Relaxed structures: Al8BC5

One point defect at a time was put into Al8BC5: C vacancy (site 3 of 3); C-on-Al antisite (site 3 of 4); N interstitial. The perfect cell has 42 atoms. Its lattice was held, and the atoms relaxed.

Al8BC5 (R-3m), relaxed in PBEsol (VASP):
{"group": "R-3m", "cell": {"a": 3.366, "c": 50.573}, "sites": [["Al", "6c", 0, 0, 0.0646], ["Al", "6c", 0, 0, 0.1455], ["Al", "6c", 0, 0, 0.353], ["Al", "6c", 0, 0, 0.4346], ["B", "3b", 0, 0, 0.5], ["C", "3a", 0, 0, 0], ["C", "6c", 0, 0, 0.1068], ["C", "6c", 0, 0, 0.3911]]}

A neutral C vacancy (site 3 of 3) in Al8BC5 (R-3m), 42-atom cell, relaxed in PBEsol (VASP):
{"group": "C2/m", "cell": {"a": 5.829, "b": 10.097, "c": 16.969, "beta": 96.58}, "sites": [["Al", "4i", 0.0646, 0.5, 0.691], ["Al", "4i", 0.0654, 0, 0.1964], ["Al", "4i", 0.1255, 0.5, 0.9382], ["Al", "4i", 0.1463, 0, 0.4389], ["Al", "8j", 0.0632, 0.1662, 0.691], ["Al", "8j", 0.0659, 0.3333, 0.1978], ["Al", "8j", 0.1463, 0.3333, 0.4389], ["Al", "8j", 0.1564, 0.177, 0.9382], ["B", "2d", 0, 0.5, 0.5], ["B", "4h", 0, 0.1668, 0.5], ["C", "4g", 0, 0.3333, 0], ["C", "4i", 0.1072, 0, 0.3218], ["C", "4i", 0.1088, 0.5, 0.8261], ["C", "8j", 0.1072, 0.3333, 0.3216], ["C", "8j", 0.1087, 0.1666, 0.8261]]}

A neutral C-on-Al antisite (site 3 of 4) in Al8BC5 (R-3m), 42-atom cell, relaxed in PBEsol (VASP):
42
Lattice="-5.0483 -2.9146 0 5.0483 -2.9146 0 1.6828 0.9715 16.8577" pbc="T T T"
Al -0.001 -3.887 0.822
Al 3.366 -3.885 1.04
Al 1.684 -0.972 1.04
C 0 -3.886 2.677
C -1.683 -0.971 3.018
C 1.683 -0.972 3.018
Al -1.582 -2.973 3.239
Al 1.582 -2.973 3.239
Al 5.049 -2.798 3.239
Al -1.683 -0.971 5.12
Al 1.683 -0.972 5.12
C 0 -3.886 5.397
C -1.322 -3.123 5.42
C 1.322 -3.123 5.42
C 5.048 -2.498 5.42
Al -1.608 -2.957 7.431
Al 1.609 -2.957 7.431
Al 5.048 -2.829 7.431
B -1.683 -0.972 8.363
B 1.683 -0.972 8.363
B 0 -3.886 8.539
Al -3.344 -1.955 9.493
Al 3.344 -1.955 9.493
Al 0 -1.919 9.493
C -3.357 -1.948 11.443
C 0 -1.933 11.443
C 3.356 -1.948 11.443
Al -0.001 -3.887 11.691
Al -1.682 -0.972 11.748
Al 1.683 -0.971 11.748
Al 1.679 -4.852 13.573
Al 0.003 -1.949 13.573
Al 3.366 -1.943 13.572
C -0.001 -3.887 13.916
C -1.682 -0.972 13.922
C 1.683 -0.971 13.922
Al -0.05 -3.915 15.836
Al -1.633 -1.001 15.839
Al 1.683 -0.914 15.839
C -0.028 -1.927 16.841
C 3.394 -1.927 16.841
C 1.683 0.939 16.841

A neutral N interstitial in Al8BC5 (R-3m), 42-atom cell, relaxed in PBEsol (VASP):
43
Lattice="-5.0483 -2.9146 0 5.0483 -2.9146 0 1.6828 0.9715 16.8577" pbc="T T T"
C -1.684 -2.914 -0.001
C 1.683 -2.914 -0.001
C 0 -0.001 -0.002
Al -0.002 -3.887 1
Al 3.366 -3.884 0.996
Al 1.684 -0.972 0.996
C 0 -3.885 2.905
C 3.366 -3.885 2.899
C 1.683 -0.971 2.899
Al -1.674 -2.919 3.232
Al 1.673 -2.919 3.232
Al 5.048 -2.903 3.232
Al 3.365 -3.885 5.028
Al 1.683 -0.97 5.028
Al 0 -3.885 5.152
C -1.702 -2.902 5.353
C 1.701 -2.903 5.353
C 0 -0.02 5.354
Al -1.767 -2.865 7.283
Al 1.766 -2.865 7.283
Al 0 -0.096 7.284
N -0.001 -3.883 7.51
B -1.683 -0.971 8.42
B 1.683 -0.971 8.42
B 0.001 -3.892 8.857
Al -3.089 -2.103 9.613
Al 3.089 -2.103 9.613
Al 0 -1.624 9.612
C -3.345 -1.956 11.517
C 3.346 -1.956 11.517
C 0 -1.921 11.515
Al 0 -3.887 11.712
Al -1.683 -0.973 11.884
Al 1.683 -0.973 11.884
Al 1.67 -4.851 13.664
Al 0 -1.959 13.665
Al 3.379 -1.937 13.665
C 0 -3.887 13.964
C -1.683 -0.973 13.978
C 1.683 -0.973 13.978
Al 0.001 -3.886 15.882
Al -1.683 -0.971 15.891
Al 1.683 -0.973 15.891
